Computed properties of Sr3CdS4 (Pm-3m)

Sr3CdS4 was built from Sr3CaO4 (Pm-3m) by replacing O by S, then replacing Ca by Cd.

r2SCAN: meta-GGA DFT (our DFT code), gave the structure
HSE06: hybrid DFT (Quantum ESPRESSO), at the r2SCAN geometry
PBEsol: plane-wave DFT (our DFT code), relaxed for itself

Computing times, on virtual CPUs of a shared AMD EPYC server
Method | k-points | One run
r2SCAN (our DFT code) | 5×5×5 | 34 s on 1 CPU
PBEsol (our DFT code) | 5×5×5 | 12 s on 1 CPU
mBEEF (VASP) | 5×5×5 | not given
r2SCAN+D4+SOC (our DFT code) | 5×5×5 | 32 s on 1 CPU
HSE06 (Quantum ESPRESSO) | 3×3×3 | not given
DD-RSH-CAM (our DFT code) | 3×3×3 | 39 s on 1 CPU
One run is the wall time to compute the 8-atom cell from scratch, at fixed geometry with those k-points, plus any analysis of its bands, orbitals and charges, which differs between methods. One run of DD-RSH-CAM (our DFT code) leaves out the run for its permittivity.

A machine-learned potential finds that this structure, once disturbed, distorts and gains at least 29 meV per atom. The HSE06 k-mesh misses a band edge, which was reached by a step of 0.34 eV along the r2SCAN bands. The formation energy's elemental references include the S8 molecule.

The crystal is cubic (Pm-3m). Its primitive cell in POSCAR format:
Sr3CdS4
1.0
5.9184 0 0
0 5.9184 0
0 0 5.9184
S Cd Sr
4 1 3
Direct
0.5 0.5 0.5
0.5 0 0
0 0.5 0
0 0 0.5
0 0 0
0 0.5 0.5
0.5 0 0.5
0.5 0.5 0

Sr has 6 S at 2.96 Å; Cd has 6 S at 2.96 Å.

At 0 K, PBEsol finds it unstable, with imaginary vibration at the zone centre (down to 76i cm⁻¹).

Property | Method and value
Band gap (eV) | r2SCAN gives 0.42, HSE06 gives 0.75, PBEsol gives 0.00
Formation energy (eV/atom) | r2SCAN gives −1.986, PBEsol gives −1.735
Volume per atom (Å³) | r2SCAN gives 25.91, PBEsol gives 25.03
Bulk modulus (GPa) | PBEsol gives 57
Harmonic-mean electron mass (m_e) | r2SCAN gives 0.110
Shear modulus (GPa) | PBEsol gives 33

In r2SCAN the valence edge is mainly S p; the conduction edge is mainly Cd s. The hybrid DD-RSH-CAM in our DFT code disagrees on the band gap, giving 1.19 eV.